Relaxed structures: AlP

In strained AlP, one P atom in 36 was replaced by C, As or Te. All runs used one cell of 72 atoms, in which the atoms and the lattice normal to the strained plane relaxed.

AlP (P63/mmc), under -0.5% of biaxial strain in the (0001) plane, relaxed in PBEsol:
{"group": "P6_3/mmc", "cell": {"a": 3.552, "c": 5.773}, "sites": [["Al", "2a", 0, 0, 0], ["P", "2d", "1/3", "2/3", 0.75]]}

C substituting for P in AlP (P63/mmc), under -0.5% of biaxial strain in the (0001) plane, 1 in 36, relaxed in PBEsol:
{"group": "P-6m2", "cell": {"a": 10.657, "c": 11.479}, "sites": [["Al", "6n", 0.1911, 0.0955, 0.1144], ["Al", "6n", 0.2222, 0.4443, 0.1248], ["Al", "6n", 0.2228, 0.1114, 0.3733], ["Al", "6n", 0.2228, 0.4456, 0.3751], ["Al", "6n", 0.5557, 0.1114, 0.1251], ["Al", "6n", 0.5572, 0.1144, 0.3734], ["C", "1a", 0, 0, 0], ["P", "1b", 0, 0, 0.5], ["P", "1c", "1/3", "2/3", 0], ["P", "1d", "1/3", "2/3", 0.5], ["P", "1e", "2/3", "1/3", 0], ["P", "1f", "2/3", "1/3", 0.5], ["P", "6l", 0.0006, 0.3309, 0], ["P", "6m", 0.3334, 0.0003, 0.5], ["P", "6n", 0.1104, 0.2208, 0.2497], ["P", "6n", 0.111, 0.5555, 0.2508], ["P", "6n", 0.4407, 0.2203, 0.2472]]}

As substituting for P in AlP (P63/mmc), under -0.5% of biaxial strain in the (0001) plane, 1 in 36, relaxed in PBEsol:
{"group": "P-6m2", "cell": {"a": 10.657, "c": 11.571}, "sites": [["Al", "6n", 0.2221, 0.4443, 0.3751], ["Al", "6n", 0.2222, 0.1111, 0.3753], ["Al", "6n", 0.2222, 0.4444, 0.125], ["Al", "6n", 0.2282, 0.1141, 0.1274], ["Al", "6n", 0.5552, 0.1104, 0.3757], ["Al", "6n", 0.5556, 0.1111, 0.1251], ["As", "1a", 0, 0, 0], ["P", "1b", 0, 0, 0.5], ["P", "1c", "1/3", "2/3", 0], ["P", "1d", "1/3", "2/3", 0.5], ["P", "1e", "2/3", "1/3", 0], ["P", "1f", "2/3", "1/3", 0.5], ["P", "6l", 0.3339, 0.0005, 0], ["P", "6m", 0.0002, 0.3334, 0.5], ["P", "6n", 0.111, 0.5555, 0.2496], ["P", "6n", 0.1114, 0.2228, 0.2502], ["P", "6n", 0.446, 0.223, 0.2512]]}

Te substituting for P in AlP (P63/mmc), under -0.5% of biaxial strain in the (0001) plane, 1 in 36, relaxed in PBEsol:
{"group": "P-6m2", "cell": {"a": 10.657, "c": 11.632}, "sites": [["Al", "6n", 0.2217, 0.1109, 0.3764], ["Al", "6n", 0.2221, 0.4441, 0.3746], ["Al", "6n", 0.2223, 0.4447, 0.1248], ["Al", "6n", 0.2419, 0.1209, 0.1336], ["Al", "6n", 0.5542, 0.1083, 0.3773], ["Al", "6n", 0.5557, 0.1114, 0.1251], ["P", "1b", 0, 0, 0.5], ["P", "1c", "1/3", "2/3", 0], ["P", "1d", "1/3", "2/3", 0.5], ["P", "1e", "2/3", "1/3", 0], ["P", "1f", "2/3", "1/3", 0.5], ["P", "6l", 0.3347, 0.0021, 0], ["P", "6m", 0.0012, 0.3335, 0.5], ["P", "6n", 0.1107, 0.5553, 0.2488], ["P", "6n", 0.1115, 0.223, 0.2497], ["P", "6n", 0.4502, 0.2251, 0.2554], ["Te", "1a", 0, 0, 0]]}
